Relaxed structures: ZrTaTi2Si4

The Zr and Ta atoms of ZrTaTi2Si4 were arranged in different patterns on the sites that they share. All patterns used one cell of 16 atoms with 4 of these sites, and the atoms and the lattice relaxed.

ZrTaTi2Si4 (Fmmm), relaxed in PBEsol (VASP):
{"group": "Fmmm", "cell": {"a": 7.285, "b": 7.602, "c": 8.85}, "sites": [["Si", "8c", 0, 0.25, 0.25], ["Si", "8e", 0.25, 0.25, 0], ["Ta", "4b", 0, 0, 0.5], ["Ti", "8d", 0.25, 0, 0.25], ["Zr", "4a", 0, 0, 0]]}

ZrTaTi2Si4 (Cmmm), relaxed in PBEsol (VASP):
{"group": "Cmmm", "cell": {"a": 7.338, "b": 8.891, "c": 3.771}, "sites": [["Si", "4g", 0.242, 0.5, 0], ["Si", "4i", 0, 0.2638, 0], ["Ta", "2c", 0, 0.5, 0.5], ["Ti", "4f", 0.25, 0.25, 0.5], ["Zr", "2d", 0, 0, 0.5]]}
